Relaxed structures: Ga2PAs

In Ga2PAs, every As atom was replaced by Sb or Bi. Each began in the structure of Ga2PAs, and the atoms and the lattice relaxed within its symmetry.

Ga2PAs (I-42d), relaxed in PBEsol (VASP):
{"group": "I-42d", "cell": {"a": 5.547, "c": 11.084}, "sites": [["As", "4b", 0, 0, 0.5], ["Ga", "8d", 0.2371, 0.75, 0.125], ["P", "4a", 0, 0, 0]]}

Ga2PAs (I-42d), relaxed in LDA (ABINIT):
{"group": "I-42d", "cell": {"a": 5.494, "c": 10.977}, "sites": [["As", "4b", 0, 0, 0.5], ["Ga", "8d", 0.2375, 0.75, 0.125], ["P", "4a", 0, 0, 0]]}

Ga2PSb (I-42d), relaxed in PBEsol (VASP):
{"group": "I-42d", "cell": {"a": 5.777, "c": 11.447}, "sites": [["Ga", "8d", 0.2118, 0.75, 0.125], ["P", "4a", 0, 0, 0], ["Sb", "4b", 0, 0, 0.5]]}

Ga2PBi (I-42d), relaxed in PBEsol (VASP):
{"group": "I-42d", "cell": {"a": 5.887, "c": 11.573}, "sites": [["Bi", "4b", 0, 0, 0.5], ["Ga", "8d", 0.2013, 0.75, 0.125], ["P", "4a", 0, 0, 0]]}

Ga2PBi (I-42d), relaxed in LDA (ABINIT):
{"group": "I-42d", "cell": {"a": 5.829, "c": 11.467}, "sites": [["Bi", "4b", 0, 0, 0.5], ["Ga", "8d", 0.2014, 0.75, 0.125], ["P", "4a", 0, 0, 0]]}

Ga2PSb (I-42d), held on the lattice of Ga2PAs, relaxed in PBEsol (VASP):
{"group": "I-42d", "cell": {"a": 5.547, "c": 11.084}, "sites": [["Ga", "8d", 0.2101, 0.75, 0.125], ["P", "4a", 0, 0, 0], ["Sb", "4b", 0, 0, 0.5]]}

Ga2PSb (I-42d), held on the lattice of Ga2PAs, relaxed in LDA (ABINIT):
{"group": "I-42d", "cell": {"a": 5.494, "c": 10.978}, "sites": [["Ga", "8d", 0.2106, 0.75, 0.125], ["P", "4a", 0, 0, 0], ["Sb", "4b", 0, 0, 0.5]]}
